Tetragonal Ba3MnVO7 from first principles

The starting structure is that of Sr3MnFeO7 (Aea2), with Fe replaced by V, and Sr replaced by Ba.

VASP relaxed the atoms and the lattice in PBE+U, with PBE PAW potentials (O, V_pv, Mn_pv, Ba_sv_GW), a 520 eV cutoff, Gaussian smearing of 0.05 eV, U = 3.25 eV on V d, U = 3.9 eV on Mn d and 4×4×4 k-points along the computed cell's own vectors. r2SCAN was run once at that geometry, with no U, from the same starting spins. The spins are collinear and spin–orbit coupling is left out, so no moment has an orbital part. An atom's moment is the part within a sphere round it, so the atoms' moments needn't add up to the cell's. In a test, such moments on V to Ni lay typically 0.2 to 0.4 μB from measured ordered moments. In a test, a search of spin orders like the one below ended with antiparallel spins for three in four known antiferromagnets, and with parallel ones for seven in eight ferromagnets.

Computing times, on virtual CPUs of a shared Intel Xeon server
Method | k-points | Work | Runs | Total CPU time
PBE+U (VASP) | 4×4×4 | 1 cell of 24 atoms, relaxed | 5 | 8.5 h
r2SCAN (VASP) | 4×4×4 | 1 cell of 24 atoms, fixed geometry | 1 | 2.8 h
A total includes any relaxation, mostly from another method's geometry, and further runs for band edges, spin states, other properties or references, whose cells and meshes can differ.

A machine-learned potential finds that the relaxed structure, once disturbed, distorts and gains about 8 meV per atom or more. In a metal, r2SCAN tends to overstate moments. The PBE+U formation energy is against the pure elements, each relaxed by the same method but with no U on V or Mn. It includes the fitted corrections of Wang et al. (2021) that the Materials Project uses: −0.687 eV for each O, −1.700 eV for each V and −1.668 eV for each Mn. In a test on known compounds, such values lay typically 0.05 eV per atom from measured enthalpies, and over 0.18 in one case of ten. It doesn't show whether the crystal is stable against other compounds.

The crystal is tetragonal (I4mm). Its 24-atom cell in POSCAR format:
Ba3MnVO7
1.0
5.7103 0 0
0 2.8552 10.5517
0 -2.8552 10.5517
O V Mn Ba
14 2 2 6
Direct
0 0.1834 0.1834
0.5 0.6834 0.6834
0.5 0.3116 0.3116
0 0.8116 0.8116
0.5 0.505 0.505
0 0.005 0.005
0.75 0.8451 0.3451
0.25 0.3451 0.8451
0.75 0.3451 0.8451
0.25 0.8451 0.3451
0.75 0.6563 0.1563
0.25 0.1563 0.6563
0.75 0.1563 0.6563
0.25 0.6563 0.1563
0 0.0935 0.0935
0.5 0.5935 0.5935
0.5 0.4028 0.4028
0 0.9028 0.9028
0.5 0.1825 0.1825
0 0.6825 0.6825
0 0.3194 0.3194
0.5 0.8194 0.8194
0 0.4975 0.4975
0.5 0.9975 0.9975

Spin moments in μB, in the same order of atoms:
PBE+U: −0.04 −0.04 −0.09 −0.09 −0.06 −0.06 −0.04 −0.04 −0.04 −0.04 −0.07 −0.07 −0.07 −0.07 0.68 0.68 3.63 3.63 −0.01 −0.01 0.00 0.00 0.00 0.00
r2SCAN: −0.03 −0.03 −0.03 −0.03 −0.06 −0.06 −0.01 −0.01 −0.01 −0.01 0.00 0.00 0.00 0.00 0.61 0.61 3.38 3.38 0.00 0.00 0.00 0.00 0.00 0.00

Property | Method and value
Net spin moment of the 24-atom cell | PBE+U gives 8.00 μB, r2SCAN gives 7.99 μB
Formation energy | PBE+U gives −2.756 eV/atom
Volume | PBE+U gives 14.34 Å³ per atom

In PBE+U the state given has parallel spins, and no gap or one of under 0.1 eV. Its spins started with sizes of 3 μB on V and 5 μB on Mn. The crystal was first relaxed from a start with parallel spins, and two other patterns of signs were then tried at that geometry. The first state is the one given. The nearest other had antiparallel spins that don't cancel, with a net moment of 5.83 μB for this cell, and lay 7 meV per atom of Mn or V above it. So small a difference leaves the true order open. The relaxation kept the symmetry of the atoms and their starting spins. Any distortions of under 0.02 Å were then averaged out. The crystal started in the space group Aea2 and ended in I4mm.